Computed properties of LiAuBi2Se4 (P2/m)

LiAuBi2Se4 was modelled from LiAgBi2Se4 (P2/m) by replacing Ag by Au.

Method
The geometry is from r2SCAN (VASP, 520 eV cutoff) under symmetry constraints. Values from PBEsol (VASP) and the machine-learned potential PET-OMat-S follow a separate relaxation.

Computing times, on virtual CPUs of a shared Intel Xeon server
Method | k-points | One run
r2SCAN (VASP) | 6×10×6 | not given
r2SCAN (GPAW) | 6×10×6 | 11 min on 8 CPUs
PBEsol (VASP) | 6×10×6 | not given
HSE06 (VASP) | 4×6×4 | not given
PET-OMat-S | n/a | under 1 s on 1 CPU
One run is the wall time to compute the 8-atom cell from scratch, at fixed geometry with those k-points, plus any analysis of its bands, orbitals and charges, which differs between methods.

A machine-learned potential finds that this structure, once disturbed, distorts and gains at least 41 meV per atom. The density of states is a broadened average over interpolated bands, and can be 20% or more from the value at the Fermi level itself.

Structure
The crystal is monoclinic (P2/m). Its primitive cell in fractional coordinates:
a, b, c = 7.202, 4.079, 7.317 Å; α, β, γ = 90°, 113.57°, 90°
Li 0 0 0
Se 0.2302 0 0.724
Se 0.7698 0 0.276
Se 0.2433 0.5 0.2265
Se 0.7567 0.5 0.7735
Au 0 0.5 0.5
Bi 0.5 0.5 0
Bi 0.5 0 0.5

Properties
Method | Formation energy (eV/atom) | Volume per atom (Å³) | Bulk modulus (GPa) | Density of states at E_F (states/eV per atom)
r2SCAN | −0.473 | 24.63 | n/a | 0.09
PBEsol | −0.422 | 23.55 | n/a | 0.13
PET-OMat-S | −0.416 | 25.28 | 37 | n/a

It has no band gap in r2SCAN.

Stability
At 0 K, PET-OMat-S finds it unstable, with imaginary vibration at the zone centre (down to 85i cm⁻¹).